Relaxed structures: Ge2SbS3

One point defect at a time was put into Ge2SbS3: S vacancy (next to 1 Ge and 2 Sb); Ge vacancy (3-fold site); Sb vacancy. The perfect cell has 36 atoms. Its lattice was held, and the atoms relaxed.

A neutral S vacancy (next to 1 Ge and 2 Sb) in Ge2SbS3 (P-1), 36-atom cell, relaxed in r2SCAN+rVV10:
35
Lattice="-7.5254 -3.5632 -0.0819 -7.5254 7.1263 -0.0819 -0.0152 -3.5632 -10.5418" pbc="T T T"
Ge -4.929 -4.456 -10.173
Ge -12.358 -0.853 -10.195
Ge -4.842 -0.931 -10.117
S -13.779 0.891 -9.633
S -6.248 -2.676 -9.546
S -6.148 0.89 -9.492
Sb -9.455 -2.67 -8.386
Sb -9.472 1.035 -8.266
Sb -1.956 -2.816 -8.193
S -11.125 -0.807 -7.917
S -3.598 -0.971 -7.843
Ge -7.634 -4.49 -6.796
Ge -7.609 -0.847 -6.788
Ge -7.363 2.668 -6.79
S -6.247 -2.679 -5.93
S -13.687 0.983 -5.942
S -6.147 0.811 -5.843
S -8.974 -0.877 -4.865
S -8.896 2.667 -4.935
S -1.469 -0.898 -4.785
Ge -7.618 -2.68 -3.97
Ge -7.609 0.897 -3.93
Ge -7.633 4.46 -3.937
S -11.444 0.9 -2.944
S -3.936 -2.694 -2.78
S -3.923 0.899 -2.773
Sb -13.114 2.67 -2.389
Sb -5.591 -0.893 -2.31
Sb -5.573 2.674 -2.328
S -8.763 -0.881 -1.182
S -8.755 2.662 -1.193
S -1.319 -0.894 -1.124
Ge -10.132 0.897 -0.634
Ge -10.079 4.415 -0.467
Ge -2.563 0.921 -0.392

A neutral S vacancy (next to 1 Ge and 2 Sb) in Ge2SbS3 (P-1), 36-atom cell, relaxed in rVV10:
35
Lattice="-7.7093 -3.63 -0.2125 -7.7093 7.2601 -0.2125 -0.1962 -3.63 -10.7545" pbc="T T T"
Ge -12.919 -0.877 -10.645
Ge -5.256 -4.538 -10.394
Ge -5.219 -0.941 -10.423
S -14.361 0.901 -10.08
S -6.652 -2.724 -9.868
S -6.548 0.911 -9.777
Sb -9.933 -2.721 -8.672
Sb -9.884 1.065 -8.61
Sb -2.187 -2.88 -8.383
S -11.57 -0.784 -8.239
S -3.865 -1.02 -8.031
Ge -7.86 -4.58 -7.074
Ge -7.83 -0.855 -7.071
Ge -7.612 2.719 -7.049
S -14.1 0.988 -6.303
S -6.47 -2.73 -6.196
S -6.372 0.843 -6.069
S -9.23 2.712 -5.156
S -9.285 -0.901 -5.103
S -1.596 -0.899 -4.89
Ge -7.905 -2.723 -4.187
Ge -7.922 0.906 -4.127
Ge -7.956 4.545 -4.133
S -11.742 0.913 -3.243
S -4.067 -2.739 -2.966
S -4.044 0.911 -2.936
Sb -13.428 2.714 -2.705
Sb -5.698 2.728 -2.5
Sb -5.713 -0.909 -2.416
S -8.915 -0.896 -1.324
S -8.894 2.705 -1.325
S -1.28 -0.91 -1.191
Ge -10.317 0.914 -0.776
Ge -10.264 4.503 -0.663
Ge -2.567 0.928 -0.445

A neutral Ge vacancy (3-fold site) in Ge2SbS3 (P-1), 36-atom cell, relaxed in r2SCAN+rVV10:
35
Lattice="-7.5254 -3.5632 -0.0819 -7.5254 7.1263 -0.0819 -0.0152 -3.5632 -10.5418" pbc="T T T"
Ge -4.939 -4.458 -10.075
Ge -12.449 -0.892 -10.147
Ge -4.959 -0.906 -10.09
S -6.331 -2.678 -9.593
S -13.81 0.878 -9.607
S -6.3 0.891 -9.514
Sb -9.537 -2.716 -8.352
Sb -9.409 0.901 -8.425
Sb -1.987 -2.624 -8.196
S -11.129 -0.889 -7.915
S -11.112 2.667 -7.899
S -3.759 -0.884 -7.846
Ge -7.411 -0.955 -6.788
Ge -7.414 2.727 -6.77
S -13.609 0.836 -6.064
S -6.092 -2.634 -5.991
S -6.123 0.886 -5.91
S -8.828 -0.926 -4.808
S -8.818 2.707 -4.784
S -1.415 -0.885 -4.594
Ge -7.439 -2.789 -4.188
Ge -7.44 4.584 -4.19
Ge -7.459 0.882 -3.988
S -3.965 -2.695 -2.787
S -11.471 0.917 -2.824
S -3.983 0.888 -2.722
Sb -13.267 2.676 -2.403
Sb -5.657 -0.925 -2.294
Sb -5.637 2.698 -2.309
S -8.864 -0.887 -1.184
S -8.844 2.673 -1.136
S -1.305 -0.876 -0.928
Ge -10.191 0.895 -0.58
Ge -10.23 4.454 -0.613
Ge -2.652 0.912 -0.404

A neutral Ge vacancy (3-fold site) in Ge2SbS3 (P-1), 36-atom cell, relaxed in rVV10:
35
Lattice="-7.7093 -3.63 -0.2125 -7.7093 7.2601 -0.2125 -0.1962 -3.63 -10.7545" pbc="T T T"
Ge -12.983 -0.901 -10.578
Ge -5.289 -0.918 -10.377
Ge -5.292 -4.537 -10.342
S -14.394 0.898 -10.053
S -6.711 -2.716 -9.892
S -6.676 0.906 -9.826
Sb -9.818 0.916 -8.736
Sb -9.932 -2.756 -8.621
Sb -2.203 -2.687 -8.342
S -11.542 -0.897 -8.201
S -11.535 2.712 -8.181
S -3.982 -0.9 -8.015
Ge -7.727 -0.96 -7.043
Ge -7.724 2.759 -7.031
S -14.078 0.849 -6.495
S -6.376 -2.676 -6.275
S -6.397 0.903 -6.165
S -9.166 -0.945 -5.007
S -9.156 2.758 -4.994
S -1.57 -0.902 -4.734
Ge -7.738 -2.849 -4.407
Ge -7.737 4.676 -4.422
Ge -7.772 0.899 -4.171
S -11.774 0.938 -3.138
S -4.097 -2.75 -2.997
S -4.078 0.907 -2.91
Sb -13.575 2.726 -2.703
Sb -5.751 -0.93 -2.451
Sb -5.735 2.746 -2.469
S -8.987 -0.905 -1.339
S -8.979 2.72 -1.297
S -1.258 -0.903 -0.98
Ge -10.408 4.531 -0.814
Ge -10.348 0.905 -0.734
Ge -2.627 0.923 -0.448

A neutral Sb vacancy in Ge2SbS3 (P-1), 36-atom cell, relaxed in r2SCAN+rVV10:
35
Lattice="-7.5254 -3.5632 -0.0819 -7.5254 7.1263 -0.0819 -0.0152 -3.5632 -10.5418" pbc="T T T"
Ge -4.898 -4.49 -10.125
Ge -12.334 -0.902 -10.074
Ge -4.899 -0.881 -10.122
S -13.76 0.869 -9.595
S -6.214 -2.685 -9.542
S -6.228 0.892 -9.498
Sb -9.469 -2.69 -8.554
Sb -9.449 0.905 -8.524
Sb -1.903 -2.676 -8.334
S -11.092 -0.897 -7.891
S -3.595 -0.885 -7.874
S -11.112 2.656 -7.933
Ge -7.492 -4.451 -6.77
Ge -7.519 -0.896 -6.728
Ge -7.534 2.677 -6.703
S -13.722 0.885 -5.922
S -6.18 -2.661 -5.834
S -6.207 0.887 -5.806
S -1.478 -0.891 -4.869
S -8.977 -0.913 -4.839
S -8.977 2.692 -4.822
Ge -7.686 -2.698 -3.881
Ge -7.697 4.489 -3.871
Ge -7.682 0.882 -3.846
S -11.462 0.986 -2.75
S -11.432 4.376 -2.752
S -3.891 0.899 -2.713
Sb -5.498 -1.008 -2.323
Sb -5.508 2.785 -2.316
S -8.748 -0.88 -1.142
S -1.186 -0.875 -1.086
S -8.807 2.678 -1.122
Ge -10.231 0.883 -0.792
Ge -10.199 4.508 -0.792
Ge -2.583 0.887 -0.583

A neutral Sb vacancy in Ge2SbS3 (P-1), 36-atom cell, relaxed in rVV10:
35
Lattice="-7.7093 -3.63 -0.2125 -7.7093 7.2601 -0.2125 -0.1962 -3.63 -10.7545" pbc="T T T"
Ge -12.924 -0.909 -10.527
Ge -5.311 -4.541 -10.44
Ge -5.318 -0.898 -10.44
S -14.38 0.898 -10.045
S -6.683 -2.723 -9.864
S -6.673 0.922 -9.828
Sb -9.963 -2.742 -8.865
Sb -9.953 0.923 -8.853
Sb -2.191 -2.718 -8.524
S -11.592 -0.908 -8.214
S -11.59 2.724 -8.244
S -3.903 -0.909 -8.064
Ge -7.654 -4.538 -7.037
Ge -7.715 -0.926 -7.015
Ge -7.696 2.741 -6.99
S -14.077 0.906 -6.232
S -6.364 -2.707 -6.036
S -6.396 0.894 -6.049
S -9.288 -0.922 -5.1
S -9.282 2.72 -5.098
S -1.593 -0.904 -4.989
Ge -8.001 -2.749 -4.092
Ge -7.989 0.895 -4.078
Ge -8.025 4.564 -4.082
S -11.687 1.019 -2.948
S -11.653 4.433 -2.924
S -3.945 0.906 -2.846
Sb -5.574 -1.043 -2.514
Sb -5.582 2.847 -2.52
S -8.91 -0.912 -1.307
S -8.945 2.716 -1.285
S -1.147 -0.886 -1.129
Ge -10.402 0.889 -0.956
Ge -10.342 4.584 -0.953
Ge -2.61 0.892 -0.626
